Crystal record: BVCGe (R3m)

The starting structure is that of SiC (F-43m), with Si replaced by equal parts of B and V and half of the C replaced by Ge in one ordered arrangement.

PBE+D3(BJ): plane-wave DFT (VASP), gave the structure

Computing times, on virtual CPUs of a shared server
Method | k-points | One run
PBE+D3(BJ) (VASP) | 16×16×16 | 2.8 min on 1 CPU
One run is the wall time to compute the 4-atom cell from scratch, at fixed geometry with those k-points, plus any analysis of its bands, orbitals and charges, which differs between methods.

The density of states is a broadened average over interpolated bands, and can be 20% or more from the value at the Fermi level itself. The formation energy's elemental references include diamond-cubic C. The Fermi velocity is from interpolated bands, which at times puts it 10 to 20% too low.

Trigonal, R3m (No. 160, hexagonal axes), with a = 2.726 Å, c = 21.424 Å
B 3a (0, 0, 0.1593)
C 3a (0, 0, 0.4895)
V 3a (0, 0, 0.5801)
Ge 3a (0, 0, 0.0210)

Method | Formation energy (eV/atom) | Volume per atom (Å³) | Density of states at E_F (states/eV per atom) | Mean Fermi velocity (10⁵ m/s)
PBE+D3(BJ) | 0.130 | 11.49 | 0.58 | 2.5

It has no band gap in PBE+D3(BJ), and the states at the Fermi level are mainly V d.

In PBE+D3(BJ) it is unstable against its elements.